Orthorhombic MgSnS3 from first principles

This crystal was derived from CaSnO3 (Pnma) by replacing O by S, then replacing Ca by Mg.

Our DFT code relaxed the cell in r2SCAN, with our DFT code's soft PAW datasets, plane waves to 500 eV, Gaussian smearing of 0.02 eV. That geometry also served for the hybrid HSE06 (our DFT code). A copy was also relaxed with PBEsol (our DFT code).

Computing times, on virtual CPUs of a shared AMD EPYC server
Method | k-points | One run
r2SCAN (our DFT code) | 3×2×3 | 49 s on 1 CPU
PBEsol (our DFT code) | 3×2×3 | 30 s on 1 CPU
mBJ (VASP) | 3×2×3 | not given
HSE06 (our DFT code) | 2×1×2 | 45 s on 1 CPU
HISS (our DFT code) | 2×1×2 | 58 s on 1 CPU
One run is the wall time to compute the 20-atom cell from scratch, at fixed geometry with those k-points, plus any analysis of its bands, orbitals and charges, which differs between methods.

A machine-learned potential finds that this structure, once disturbed, distorts and gains at least 66 meV per atom. The formation energy's elemental references include the S8 molecule.

data_MgSnS3
_symmetry_space_group_name_H-M 'Pnma'
_symmetry_Int_Tables_number 62
_cell_length_a 6.66
_cell_length_b 9.674
_cell_length_c 6.382
_cell_angle_alpha 90
_cell_angle_beta 90
_cell_angle_gamma 90
loop_
_atom_site_label
_atom_site_fract_x
_atom_site_fract_y
_atom_site_fract_z
S1 0.0737 0.75 0.1506
S2 0.317 0.0806 0.1789
Mg1 0.0824 0.25 0.4722
Sn1 0 0 0

Property | r2SCAN | HSE06 | PBEsol
Band gap (eV) | 0.94 | 1.37 | 0.64
Formation energy (eV/atom) | −0.823 | n/a | −0.717
Volume per atom (Å³) | 20.56 | n/a | 20.26
Bulk modulus (GPa) | n/a | n/a | 69
Harmonic-mean electron mass (m_e) | 0.265 | n/a | n/a

In r2SCAN the gap is direct; the valence edge is mainly S p; the conduction edge is mainly S p and Sn s. VdW-DF2 in the program VASP disagrees on the volume per atom, giving 23.22 Å³. Local-orbital PBEsol in the program CP2K disagrees on the harmonic-mean electron mass, giving 0.169 m_e.

At 0 K, r2SCAN finds it unstable, with imaginary vibration at the zone centre (down to 116i cm⁻¹).